Trigonal CoAuSn6 from first principles

The starting structure is a calculated one from the Alexandria database (agm003765454).

Method
The geometry is from PBEsol (420 eV cutoff) under symmetry constraints. Single-point runs followed with the hybrid HSE06. Values from the machine-learned potential PET-OMat-S and r2SCAN follow a separate relaxation.

Computing times, on virtual CPUs of a shared AMD EPYC server
Method | k-points | One run
PBEsol | 7×7×7 | 64 s on 1 CPU
r2SCAN | 7×7×7 | 34 s on 1 CPU
HSE06 | 7×7×7 | 62 s on 12 CPUs
HSEsol | 7×7×7 | 53 s on 12 CPUs
PET-OMat-S | n/a | under 1 s on 1 CPU
One run is the wall time to compute the 8-atom cell from scratch, at fixed geometry with those k-points, plus any analysis of its bands, orbitals and charges, which differs between methods.

PBEsol: This metal's shear constants change too much with the k-mesh or smearing to give. The properties listed below are for a state with no moment on Co. HSE06 tends to make a metal's bands too wide and its moments too large, so a GGA is often nearer to measurement. The density of states is a broadened average over interpolated bands, and can be 20% or more from the value at the Fermi level itself.

Properties
Property | PBEsol | HSE06 | PET-OMat-S | r2SCAN
Formation energy (eV/atom) | −0.053 | n/a | −0.030 | 0.108
Volume per atom (Å³) | 23.46 | n/a | 24.82 | 24.00
Bulk modulus (GPa) | 70 | n/a | 56 | 67
Density of states at E_F (states/eV per atom) | 0.54 | 0.40 | n/a | 0.50
Highest phonon at Γ (cm⁻¹) | 252 | n/a | 232 | 248

It has no band gap in PBEsol, and the states at the Fermi level are mainly Sn p and Co d. It has none in HSE06 or HSEsol either.

Stability
At 0 K, PBEsol finds no imaginary vibration at the zone centre.

Structure
The crystal is trigonal (R-3). Its primitive cell in extended XYZ format, in Å:
8
Lattice="3.1589 1.8238 5.4305 -3.1589 1.8238 5.4305 0 -3.6476 5.4305" pbc="T T T"
Co 0 0 0
Sn 2.419 0.139 9.535
Sn -2.419 -0.139 6.756
Sn -1.089 -2.164 9.535
Sn 1.089 2.164 6.756
Sn -1.33 2.025 9.535
Sn 1.33 -2.025 6.756
Au 0 0 8.146